Relaxed structures: AgCu2S2O10

A uniaxial stress strained AgCu2S2O10 along [010]. Positive strain is tensile. The atoms and the rest of the lattice relaxed, so that the only stress is the imposed one.

AgCu2S2O10 (C2/m), relaxed in r2SCAN (VASP):
{"group": "C2/m", "cell": {"a": 7.43, "b": 6.54, "c": 8.078, "beta": 113.51}, "sites": [["Ag", "2a", 0, 0, 0], ["Cu", "4f", 0.25, 0.25, 0.5], ["O", "4i", 0.0688, 0, 0.465], ["O", "4i", 0.1576, 0.5, 0.6561], ["O", "4i", 0.1903, 0.5, 0.9663], ["O", "8j", 0.0736, 0.3147, 0.2578], ["S", "4i", 0.0543, 0.5, 0.7775]]}

AgCu2S2O10 (C2/m), relaxed in PBEsol (VASP):
{"group": "C2/m", "cell": {"a": 7.437, "b": 6.563, "c": 8.127, "beta": 113.76}, "sites": [["Ag", "2a", 0, 0, 0], ["Cu", "4f", 0.25, 0.25, 0.5], ["O", "4i", 0.0688, 0, 0.4666], ["O", "4i", 0.1603, 0.5, 0.6519], ["O", "4i", 0.1967, 0.5, 0.9638], ["O", "8j", 0.0703, 0.3139, 0.2592], ["S", "4i", 0.0576, 0.5, 0.7742]]}

AgCu2S2O10 (C2/m), -1% uniaxial strain along [010], relaxed in r2SCAN (VASP):
{"group": "C2/m", "cell": {"a": 7.446, "b": 6.475, "c": 8.097, "beta": 113.55}, "sites": [["Ag", "2a", 0, 0, 0], ["Cu", "4f", 0.25, 0.25, 0.5], ["O", "4i", 0.0688, 0, 0.4651], ["O", "4i", 0.1562, 0.5, 0.6561], ["O", "4i", 0.1904, 0.5, 0.9662], ["O", "8j", 0.0738, 0.3131, 0.2571], ["S", "4i", 0.0542, 0.5, 0.7779]]}

AgCu2S2O10 (C2/m), -1% uniaxial strain along [010], relaxed in PBEsol (VASP):
{"group": "C2/m", "cell": {"a": 7.455, "b": 6.498, "c": 8.133, "beta": 113.78}, "sites": [["Ag", "2a", 0, 0, 0], ["Cu", "4f", 0.25, 0.25, 0.5], ["O", "4i", 0.0689, 0, 0.4667], ["O", "4i", 0.159, 0.5, 0.652], ["O", "4i", 0.1972, 0.5, 0.9642], ["O", "8j", 0.0702, 0.3123, 0.2582], ["S", "4i", 0.0576, 0.5, 0.775]]}

AgCu2S2O10 (C2/m), -2% uniaxial strain along [010], relaxed in r2SCAN (VASP):
{"group": "C2/m", "cell": {"a": 7.465, "b": 6.41, "c": 8.118, "beta": 113.64}, "sites": [["Ag", "2a", 0, 0, 0], ["Cu", "4f", 0.25, 0.25, 0.5], ["O", "4i", 0.0686, 0, 0.4651], ["O", "4i", 0.1547, 0.5, 0.6563], ["O", "4i", 0.1906, 0.5, 0.9661], ["O", "8j", 0.0741, 0.3115, 0.2564], ["S", "4i", 0.054, 0.5, 0.7784]]}

AgCu2S2O10 (C2/m), -2% uniaxial strain along [010], relaxed in PBEsol (VASP):
{"group": "C2/m", "cell": {"a": 7.478, "b": 6.432, "c": 8.144, "beta": 113.83}, "sites": [["Ag", "2a", 0, 0, 0], ["Cu", "4f", 0.25, 0.25, 0.5], ["O", "4i", 0.0689, 0, 0.467], ["O", "4i", 0.1577, 0.5, 0.6519], ["O", "4i", 0.1978, 0.5, 0.9644], ["O", "8j", 0.0699, 0.3106, 0.2572], ["S", "4i", 0.0578, 0.5, 0.7756]]}

AgCu2S2O10 (C2/m), -3% uniaxial strain along [010], relaxed in r2SCAN (VASP):
{"group": "C2/m", "cell": {"a": 7.486, "b": 6.344, "c": 8.141, "beta": 113.74}, "sites": [["Ag", "2a", 0, 0, 0], ["Cu", "4f", 0.25, 0.25, 0.5], ["O", "4i", 0.0684, 0, 0.4652], ["O", "4i", 0.1531, 0.5, 0.6564], ["O", "4i", 0.1908, 0.5, 0.9661], ["O", "8j", 0.0743, 0.3098, 0.2557], ["S", "4i", 0.0538, 0.5, 0.7789]]}

AgCu2S2O10 (C2/m), -3% uniaxial strain along [010], relaxed in PBEsol (VASP):
{"group": "C2/m", "cell": {"a": 7.496, "b": 6.366, "c": 8.159, "beta": 113.87}, "sites": [["Ag", "2a", 0, 0, 0], ["Cu", "4f", 0.25, 0.25, 0.5], ["O", "4i", 0.0688, 0, 0.467], ["O", "4i", 0.1561, 0.5, 0.652], ["O", "4i", 0.1979, 0.5, 0.9646], ["O", "8j", 0.0702, 0.3089, 0.2563], ["S", "4i", 0.0576, 0.5, 0.7764]]}

AgCu2S2O10 (C2/m), -3% uniaxial strain along [010], other dimensions held, relaxed in r2SCAN (VASP):
{"group": "C2/m", "cell": {"a": 7.434, "b": 6.344, "c": 8.082, "beta": 113.55}, "sites": [["Ag", "2a", 0, 0, 0], ["Cu", "4f", 0.25, 0.25, 0.5], ["O", "4i", 0.0687, 0, 0.4644], ["O", "4i", 0.1527, 0.5, 0.6568], ["O", "4i", 0.1908, 0.5, 0.9686], ["O", "8j", 0.0755, 0.3097, 0.2539], ["S", "4i", 0.0531, 0.5, 0.7806]]}

AgCu2S2O10 (C2/m), -3% uniaxial strain along [010], other dimensions held, relaxed in PBEsol (VASP):
{"group": "C2/m", "cell": {"a": 7.438, "b": 6.366, "c": 8.128, "beta": 113.76}, "sites": [["Ag", "2a", 0, 0, 0], ["Cu", "4f", 0.25, 0.25, 0.5], ["O", "4i", 0.0687, 0, 0.4658], ["O", "4i", 0.1553, 0.5, 0.653], ["O", "4i", 0.1971, 0.5, 0.9667], ["O", "8j", 0.0724, 0.3088, 0.2548], ["S", "4i", 0.0562, 0.5, 0.7779]]}
